Relaxed structures: LiBr

The crystal structure of LiBr was changed from rocksalt to wurtzite, zinc blende or CsCl type. The composition was held, and the atoms and the lattice relaxed within each structure's symmetry.

LiBr (Fm-3m), relaxed in vdW-DF2 (SIESTA):
{"group": "Fm-3m", "cell": {"a": 5.637}, "sites": [["Br", "4b", 0, 0, 0.5], ["Li", "4a", 0, 0, 0]]}

LiBr (P63mc), relaxed in vdW-DF2 (SIESTA):
{"group": "P6_3mc", "cell": {"a": 4.248, "c": 6.9}, "sites": [["Br", "2b", "1/3", "2/3", 0.9991], ["Li", "2b", "1/3", "2/3", 0.3759]]}

LiBr (F-43m), relaxed in PBEsol (VASP):
{"group": "F-43m", "cell": {"a": 5.807}, "sites": [["Br", "4d", 0.25, 0.25, 0.75], ["Li", "4a", 0, 0, 0]]}

LiBr (F-43m), relaxed in vdW-DF2 (SIESTA):
{"group": "F-43m", "cell": {"a": 5.996}, "sites": [["Br", "4d", 0.25, 0.25, 0.75], ["Li", "4a", 0, 0, 0]]}

LiBr (Pm-3m), unstable to distortion according to a learned potential, relaxed in vdW-DF2 (SIESTA):
{"group": "Pm-3m", "cell": {"a": 3.606}, "sites": [["Br", "1b", 0.5, 0.5, 0.5], ["Li", "1a", 0, 0, 0]]}
